SnTiBi2 (P3m1)

SnTiBi2 was built from HgTiAs2 (P3m1; itself made from InN by substitution) by replacing As by Bi, then replacing Hg by Sn.

VASP relaxed the cell in PBE+D3(BJ), with PBE PAW potentials (Ti_sv, Sn_d, Bi_d), a 450 eV cutoff, Gaussian smearing of 0.1 eV.

Computing times, on virtual CPUs of a shared server
Method | k-points | One run
PBE+D3(BJ) (VASP) | 10×10×6 | 76 s on 1 CPU
MS2 (VASP) | 10×10×6 | 4.6 min on 1 CPU
HSEsol (VASP) | 6×6×3 | 7.1 min on 2 CPUs
One run is the wall time to compute the 4-atom cell from scratch, at fixed geometry with those k-points, plus any analysis of its bands, orbitals and charges, which differs between methods.

A machine-learned potential finds that this structure, once disturbed, distorts and gains at least 78 meV per atom. The density of states is a broadened average over interpolated bands, and can be 20% or more from the value at the Fermi level itself. The Fermi velocity is from interpolated bands, which at times puts it 10 to 20% too low.

Property | PBE+D3(BJ)
Formation energy (eV/atom) | 0.142
Volume per atom (Å³) | 27.72
Density of states at E_F (states/eV per atom) | 0.70
Highest phonon at Γ (cm⁻¹) | 203
Mean Fermi velocity (10⁵ m/s) | 3.2

It has no band gap in PBE+D3(BJ), and the states at the Fermi level are mainly Ti d. Local-orbital vdW-DF in the program SIESTA disagrees on the volume per atom, giving 32.28 Å³.

At 0 K, PBE+D3(BJ) finds no imaginary vibration at the zone centre. In PBE+D3(BJ) it is unstable against its elements.

The crystal is trigonal (P3m1). Its primitive cell in extended XYZ format, in Å:
4
Lattice="2.0248 0 3.5071 -4.0497 0 0 0 -7.8059 0" pbc="T T T"
Ti 0 -6.275 2.338
Bi 0 -0.107 0
Bi 0 -2.712 2.338
Sn 0 -4.644 0